Relaxed structures: Sr3CaSi8

One point defect at a time was put into Sr3CaSi8: Si vacancy (site 1 of 2); Si vacancy (site 2 of 2); Si interstitial. The perfect cell has 24 atoms. Its lattice was held, and the atoms relaxed.

Sr3CaSi8 (R32), relaxed in r2SCAN:
{"group": "R32", "cell": {"a": 9.165, "c": 11.299}, "sites": [["Ca", "3b", 0, 0, 0.5], ["Si", "6c", 0, 0, 0.2075], ["Si", "18f", 0.0481, 0.6003, 0.9006], ["Sr", "9d", 0, 0.2501, 0]]}

A neutral Si vacancy (site 1 of 2) in Sr3CaSi8 (R32), 24-atom cell, relaxed in r2SCAN:
{"group": "R3", "cell": {"a": 9.165, "c": 22.599}, "sites": [["Ca", "3a", 0, 0, 0.2471], ["Ca", "3a", 0, 0, 0.7751], ["Si", "3a", 0, 0, 0.0965], ["Si", "3a", 0, 0, 0.3936], ["Si", "3a", 0, 0, 0.6035], ["Si", "9b", 0.0472, 0.4466, 0.0492], ["Si", "9b", 0.0549, 0.4493, 0.549], ["Si", "9b", 0.1124, 0.3806, 0.2829], ["Si", "9b", 0.1144, 0.3843, 0.7838], ["Sr", "9b", 0.0817, 0.6733, 0.6646], ["Sr", "9b", 0.0875, 0.6732, 0.1663]]}

A neutral Si vacancy (site 1 of 2) in Sr3CaSi8 (R32), 24-atom cell, relaxed in PBE:
{"group": "R3", "cell": {"a": 9.19, "c": 22.672}, "sites": [["Ca", "3a", 0, 0, 0.2468], ["Ca", "3a", 0, 0, 0.7731], ["Si", "3a", 0, 0, 0.0969], ["Si", "3a", 0, 0, 0.3937], ["Si", "3a", 0, 0, 0.6032], ["Si", "9b", 0.0463, 0.4463, 0.0494], ["Si", "9b", 0.0597, 0.2731, 0.8825], ["Si", "9b", 0.1114, 0.3794, 0.2825], ["Si", "9b", 0.1148, 0.3836, 0.7842], ["Sr", "9b", 0.0811, 0.6738, 0.6649], ["Sr", "9b", 0.0878, 0.6733, 0.1662]]}

A neutral Si vacancy (site 2 of 2) in Sr3CaSi8 (R32), 24-atom cell, relaxed in r2SCAN:
23
Lattice="-9.1647 0 0 -4.5823 -7.9369 0 4.5823 -2.6456 7.5329" pbc="T T T"
Sr -11.506 -7.865 0.031
Sr -5.748 -5.974 0.028
Si -8.461 -7.526 1.072
Si -2.318 -4.753 1.122
Si -7.59 -3.536 1.105
Si -9.181 -5.284 1.452
Ca -4.568 -2.65 1.845
Si -4.619 -7.953 2.365
Si -7.571 -1.728 2.637
Si -6.938 -8.423 2.652
Si -3.828 -5.716 2.678
Sr -6.851 -5.271 3.782
Sr -1.246 -3.307 3.752
Sr -9.976 -7.468 3.894
Si -3.888 -4.911 4.908
Si 2.263 -2.154 4.87
Si -4.569 -2.642 5.129
Ca -4.519 -7.865 5.63
Si 0.02 -5.283 6.122
Si 0.588 -2.959 6.345
Si -7.596 -7.103 6.402
Si -2.291 -5.801 6.405
Sr 3.386 -4.616 7.511

A neutral Si vacancy (site 2 of 2) in Sr3CaSi8 (R32), 24-atom cell, relaxed in PBE:
23
Lattice="-9.1905 0 0 -4.5952 -7.9592 0 4.5952 -2.6531 7.5575" pbc="T T T"
Sr -11.536 -7.892 0.04
Sr -5.767 -5.986 0.03
Si -8.482 -7.558 1.084
Si -2.327 -4.761 1.114
Si -7.609 -3.546 1.11
Si -9.207 -5.304 1.461
Ca -4.586 -2.66 1.856
Si -4.642 -7.976 2.367
Si -7.587 -1.727 2.649
Si -6.97 -8.454 2.701
Si -3.847 -5.725 2.683
Sr -6.869 -5.282 3.791
Sr -1.242 -3.329 3.761
Sr -10.026 -7.475 3.898
Si -3.905 -4.916 4.929
Si 2.278 -2.155 4.891
Si -4.558 -2.62 5.141
Ca -4.526 -7.884 5.642
Si 0.03 -5.307 6.139
Si -7.612 -7.153 6.395
Si -2.294 -5.823 6.421
Si 0.59 -2.969 6.366
Sr 3.384 -4.623 7.535

A neutral Si interstitial in Sr3CaSi8 (R32), 24-atom cell, relaxed in r2SCAN:
25
Lattice="-9.1647 0 0 -4.5823 -7.9369 0 4.5823 -2.6456 7.5329" pbc="T T T"
Sr -5.826 -6.055 0.032
Si -8.45 -7.587 1.147
Si -2.35 -4.797 1.064
Si -7.778 -3.596 1.19
Si -9.295 -5.37 1.419
Si -4.526 -7.936 2.233
Ca -4.53 -2.55 2.322
Si -6.809 -8.499 2.596
Si -3.873 -5.677 2.579
Si -7.506 -1.702 2.609
Sr -6.747 -5.479 3.399
Sr -1.045 -3.288 3.645
Sr -1.112 -7.03 3.944
Si -7.481 -8.807 4.847
Si -3.944 -4.841 4.797
Si 2.464 -1.861 4.795
Si -4.508 -2.569 5.286
Ca -4.602 -8.039 5.409
Si 0.723 -4.875 5.604
Si -7.85 -7.059 6.428
Si -2.776 -6.01 6.446
Si 0.959 -2.748 6.37
Si -0.609 -5.779 7.173
Sr -5.766 -4.675 7.451
Sr -2.157 -2.808 7.475

A neutral Si interstitial in Sr3CaSi8 (R32), 24-atom cell, relaxed in PBE:
25
Lattice="-9.1905 0 0 -4.5952 -7.9592 0 4.5952 -2.6531 7.5575" pbc="T T T"
Sr -5.839 -6.067 0.028
Si -2.355 -4.796 1.061
Si -8.484 -7.622 1.163
Si -7.787 -3.604 1.203
Si -9.318 -5.389 1.423
Si -4.538 -7.959 2.225
Ca -4.551 -2.569 2.358
Si -6.824 -8.543 2.593
Si -3.887 -5.69 2.581
Si -7.52 -1.697 2.619
Sr -6.77 -5.522 3.419
Sr -1.038 -3.288 3.64
Sr -1.119 -7.045 3.959
Si -3.955 -4.849 4.809
Si 2.465 -1.851 4.819
Si -7.499 -8.847 4.859
Si -4.531 -2.576 5.324
Ca -4.627 -8.05 5.428
Si 0.705 -4.877 5.608
Si -7.839 -7.075 6.423
Si 0.951 -2.745 6.398
Si -2.777 -6.03 6.468
Si -0.595 -5.794 7.225
Sr -5.793 -4.694 7.459
Sr -2.164 -2.821 7.494
